Relaxed structures: K3MnO4

In K3MnO4, every K atom was replaced by Na or Rb. Each began in the structure of K3MnO4, and the atoms and the lattice relaxed within its symmetry.

K3MnO4 (I-42m), spin-polarized, unstable to distortion according to a learned potential, relaxed in PBEsol (GPAW):
{"group": "I-42m", "cell": {"a": 6.467, "c": 6.899}, "sites": [["K", "2a", 0, 0, 0], ["K", "4d", 0, 0.5, 0.25], ["Mn", "2b", 0, 0, 0.5], ["O", "8i", 0.1522, 0.1522, 0.359]]}

K3MnO4 (I-42m), spin-polarized, unstable to distortion according to a learned potential, relaxed in r2SCAN (VASP):
{"group": "I-42m", "cell": {"a": 6.506, "c": 6.921}, "sites": [["K", "2a", 0, 0, 0], ["K", "4d", 0, 0.5, 0.25], ["Mn", "2b", 0, 0, 0.5], ["O", "8i", 0.1517, 0.1517, 0.3596]]}

Na3MnO4 (I-42m), spin-polarized, unstable to distortion according to a learned potential, relaxed in PBEsol (GPAW):
{"group": "I-42m", "cell": {"a": 5.827, "c": 6.412}, "sites": [["Mn", "2b", 0, 0, 0.5], ["Na", "2a", 0, 0, 0], ["Na", "4d", 0, 0.5, 0.25], ["O", "8i", 0.169, 0.169, 0.349]]}

Na3MnO4 (I-42m), spin-polarized, unstable to distortion according to a learned potential, relaxed in r2SCAN (VASP):
{"group": "I-42m", "cell": {"a": 5.796, "c": 6.386}, "sites": [["Mn", "2b", 0, 0, 0.5], ["Na", "2a", 0, 0, 0], ["Na", "4d", 0, 0.5, 0.25], ["O", "8i", 0.1704, 0.1704, 0.3484]]}

Rb3MnO4 (I-42m), spin-polarized, unstable to distortion according to a learned potential, relaxed in PBEsol (GPAW):
{"group": "I-42m", "cell": {"a": 6.736, "c": 7.197}, "sites": [["Mn", "2b", 0, 0, 0.5], ["O", "8i", 0.1463, 0.1463, 0.365], ["Rb", "2a", 0, 0, 0], ["Rb", "4d", 0, 0.5, 0.25]]}

Rb3MnO4 (I-42m), spin-polarized, unstable to distortion according to a learned potential, relaxed in r2SCAN (VASP):
{"group": "I-42m", "cell": {"a": 6.778, "c": 7.239}, "sites": [["Mn", "2b", 0, 0, 0.5], ["O", "8i", 0.1458, 0.1458, 0.3659], ["Rb", "2a", 0, 0, 0], ["Rb", "4d", 0, 0.5, 0.25]]}

Rb3MnO4 (I-42m), held on the lattice of K3MnO4, spin-polarized, relaxed in HSE06 (VASP):
{"group": "I-42m", "cell": {"a": 6.528, "c": 7.017}, "sites": [["Mn", "2b", 0, 0, 0.5], ["O", "8i", 0.1503, 0.1503, 0.3657], ["Rb", "2a", 0, 0, 0], ["Rb", "4d", 0, 0.5, 0.25]]}

Rb3MnO4 (I-42m), held on the lattice of K3MnO4, spin-polarized, relaxed in PBEsol (GPAW):
{"group": "I-42m", "cell": {"a": 6.467, "c": 6.898}, "sites": [["Mn", "2b", 0, 0, 0.5], ["O", "8i", 0.1532, 0.1532, 0.3643], ["Rb", "2a", 0, 0, 0], ["Rb", "4d", 0, 0.5, 0.25]]}

Rb3MnO4 (I-42m), held on the lattice of K3MnO4, spin-polarized, relaxed in r2SCAN (VASP):
{"group": "I-42m", "cell": {"a": 6.506, "c": 6.921}, "sites": [["Mn", "2b", 0, 0, 0.5], ["O", "8i", 0.1528, 0.1528, 0.3649], ["Rb", "2a", 0, 0, 0], ["Rb", "4d", 0, 0.5, 0.25]]}
